Pd8SnPb3 (Pm)

Pd8SnPb3 was derived from Pd2Sn (Pnma) by replacing 75% of the Sn by Pb in an ordered pattern.

How was it computed?
We optimised the atoms and lattice with plane-wave PBEsol in VASP, keeping the symmetry. For comparison we relaxed it with the machine-learned potential PET-MAD-S 1.6.

Computing times, on virtual CPUs of a shared Intel Xeon server
Method | k-points | One run
PBEsol (VASP) | 6×8×4 | 2.3 min on 4 CPUs
r2SCAN (VASP) | 6×8×4 | 2.8 min on 8 CPUs
PET-MAD-S 1.6 | n/a | under 1 s on 1 CPU
One run is the wall time to compute the 12-atom cell from scratch, at fixed geometry with those k-points, plus any analysis of its bands, orbitals and charges, which differs between methods.

The density of states is a broadened average over interpolated bands, and can be 20% or more from the value at the Fermi level itself.

What does the calculation predict?
Property | PBEsol | PET-MAD-S 1.6
Formation energy (eV/atom) | −0.317 | −0.337
Volume per atom (Å³) | 17.28 | 17.75
Bulk modulus (GPa) | n/a | 107
Density of states within 0.4 eV of E_F (states/eV per atom) | 0.41 | n/a

It has no band gap in PBEsol, and the states at the Fermi level are mainly Pd d.

What is known of its stability?
At 0 K, PET-MAD-S 1.6 finds no imaginary vibration in a supercell of 48 atoms. Its PBEsol energy of mixing from Pd2Sn and Pd2Pb in the Pnma structure is +5 meV/atom.

Where are the atoms?
The crystal is monoclinic (Pm). Its primitive cell in POSCAR format:
Pd8SnPb3
1.0
5.8233 0 0.0447
0 4.1449 0
0.0643 0 8.5902
Pd Pb Sn
8 3 1
Direct
0.5894 0.25 0.7299
0.4111 0.75 0.268
0.9224 0.75 0.2172
0.0909 0.25 0.78
0.6413 0.25 0.0737
0.3407 0.75 0.9361
0.8578 0.75 0.5706
0.1473 0.25 0.4219
0.6781 0.25 0.3955
0.3237 0.75 0.6055
0.8156 0.75 0.8955
0.1816 0.25 0.1061